Relaxed structures: ScGaAl4N6

One point defect at a time was put into ScGaAl4N6: Al vacancy (site 3 of 4); Al vacancy (site 4 of 4). The perfect cell has 36 atoms. Its lattice was held, and the atoms relaxed.

ScGaAl4N6 (P3m1), relaxed in HSE06 (VASP):
{"group": "P3m1", "cell": {"a": 3.175, "c": 15.362}, "sites": [["Al", "1b", "1/3", "2/3", 0.3422], ["Al", "1b", "1/3", "2/3", 0.9906], ["Al", "1c", "2/3", "1/3", 0.502], ["Al", "1c", "2/3", "1/3", 0.8311], ["Ga", "1b", "1/3", "2/3", 0.6663], ["N", "1b", "1/3", "2/3", 0.2199], ["N", "1b", "1/3", "2/3", 0.5381], ["N", "1b", "1/3", "2/3", 0.8672], ["N", "1c", "2/3", "1/3", 0.0283], ["N", "1c", "2/3", "1/3", 0.3786], ["N", "1c", "2/3", "1/3", 0.7074], ["Sc", "1c", "2/3", "1/3", 0.1684]]}

A neutral Al vacancy (site 3 of 4) in ScGaAl4N6 (P3m1), 36-atom cell, spin-polarized, relaxed in r2SCAN (VASP):
{"group": "P31m", "cell": {"a": 5.501, "c": 15.401}, "sites": [["Al", "1a", 0, 0, 0.0098], ["Al", "2b", "1/3", "2/3", 0.0112], ["Al", "2b", "1/3", "2/3", 0.6644], ["Al", "3c", 0, 0.665, 0.494], ["Al", "3c", 0, 0.6677, 0.168], ["Ga", "1a", 0, 0, 0.3328], ["Ga", "2b", "1/3", "2/3", 0.3307], ["N", "1a", 0, 0, 0.1328], ["N", "1a", 0, 0, 0.463], ["N", "1a", 0, 0, 0.7882], ["N", "2b", "1/3", "2/3", 0.1339], ["N", "2b", "1/3", "2/3", 0.4577], ["N", "2b", "1/3", "2/3", 0.7825], ["N", "3c", 0, 0.6112, 0.6149], ["N", "3c", 0, 0.6654, 0.975], ["N", "3c", 0, 0.6684, 0.2912], ["Sc", "3c", 0, 0.6679, 0.835]]}

A neutral Al vacancy (site 3 of 4) in ScGaAl4N6 (P3m1), 36-atom cell, spin-polarized, relaxed in PBEsol (VASP):
{"group": "P31m", "cell": {"a": 5.506, "c": 15.372}, "sites": [["Al", "1a", 0, 0, 0.0087], ["Al", "2b", "1/3", "2/3", 0.0101], ["Al", "2b", "1/3", "2/3", 0.6642], ["Al", "3c", 0, 0.6652, 0.4951], ["Al", "3c", 0, 0.6674, 0.1678], ["Ga", "1a", 0, 0, 0.3334], ["Ga", "2b", "1/3", "2/3", 0.3311], ["N", "1a", 0, 0, 0.1324], ["N", "1a", 0, 0, 0.4626], ["N", "1a", 0, 0, 0.789], ["N", "2b", "1/3", "2/3", 0.1334], ["N", "2b", "1/3", "2/3", 0.4578], ["N", "2b", "1/3", "2/3", 0.7837], ["N", "3c", 0, 0.6121, 0.6157], ["N", "3c", 0, 0.6655, 0.9736], ["N", "3c", 0, 0.6684, 0.2916], ["Sc", "3c", 0, 0.6673, 0.8347]]}

A neutral Al vacancy (site 3 of 4) in ScGaAl4N6 (P3m1), 36-atom cell, spin-polarized, relaxed in HSE06 (VASP):
{"group": "P31m", "cell": {"a": 5.5, "c": 15.362}, "sites": [["Al", "1a", 0, 0, 0.0097], ["Al", "2b", "1/3", "2/3", 0.0114], ["Al", "2b", "1/3", "2/3", 0.6652], ["Al", "3c", 0, 0.6648, 0.4929], ["Al", "3c", 0, 0.6678, 0.1679], ["Ga", "1a", 0, 0, 0.332], ["Ga", "2b", "1/3", "2/3", 0.33], ["N", "1a", 0, 0, 0.1331], ["N", "1a", 0, 0, 0.4626], ["N", "1a", 0, 0, 0.79], ["N", "2b", "1/3", "2/3", 0.1343], ["N", "2b", "1/3", "2/3", 0.4572], ["N", "2b", "1/3", "2/3", 0.783], ["N", "3c", 0, 0.6102, 0.6145], ["N", "3c", 0, 0.665, 0.9753], ["N", "3c", 0, 0.6683, 0.2916], ["Sc", "3c", 0, 0.6688, 0.8352]]}

A neutral Al vacancy (site 4 of 4) in ScGaAl4N6 (P3m1), 36-atom cell, spin-polarized, relaxed in r2SCAN (VASP):
{"group": "P31m", "cell": {"a": 5.501, "c": 15.401}, "sites": [["Al", "1a", 0, 0, 0.6572], ["Al", "2b", "1/3", "2/3", 0.0136], ["Al", "2b", "1/3", "2/3", 0.6564], ["Al", "3c", 0, 0.6618, 0.1705], ["Al", "3c", 0, 0.6672, 0.4979], ["Ga", "1a", 0, 0, 0.3343], ["Ga", "2b", "1/3", "2/3", 0.335], ["N", "1a", 0, 0, 0.146], ["N", "1a", 0, 0, 0.4615], ["N", "1a", 0, 0, 0.7785], ["N", "2b", "1/3", "2/3", 0.1351], ["N", "2b", "1/3", "2/3", 0.462], ["N", "2b", "1/3", "2/3", 0.7772], ["N", "3c", 0, 0.6064, 0.9662], ["N", "3c", 0, 0.6658, 0.2933], ["N", "3c", 0, 0.6672, 0.6201], ["Sc", "3c", 0, 0.6658, 0.8304]]}

A neutral Al vacancy (site 4 of 4) in ScGaAl4N6 (P3m1), 36-atom cell, spin-polarized, relaxed in PBEsol (VASP):
{"group": "P31m", "cell": {"a": 5.506, "c": 15.372}, "sites": [["Al", "1a", 0, 0, 0.6574], ["Al", "2b", "1/3", "2/3", 0.0132], ["Al", "2b", "1/3", "2/3", 0.6568], ["Al", "3c", 0, 0.6633, 0.17], ["Al", "3c", 0, 0.6673, 0.4977], ["Ga", "1a", 0, 0, 0.3339], ["Ga", "2b", "1/3", "2/3", 0.3348], ["N", "1a", 0, 0, 0.1458], ["N", "1a", 0, 0, 0.4613], ["N", "1a", 0, 0, 0.7794], ["N", "2b", "1/3", "2/3", 0.1352], ["N", "2b", "1/3", "2/3", 0.4619], ["N", "2b", "1/3", "2/3", 0.7781], ["N", "3c", 0, 0.6057, 0.9651], ["N", "3c", 0, 0.6657, 0.2939], ["N", "3c", 0, 0.6671, 0.6205], ["Sc", "3c", 0, 0.6657, 0.8307]]}
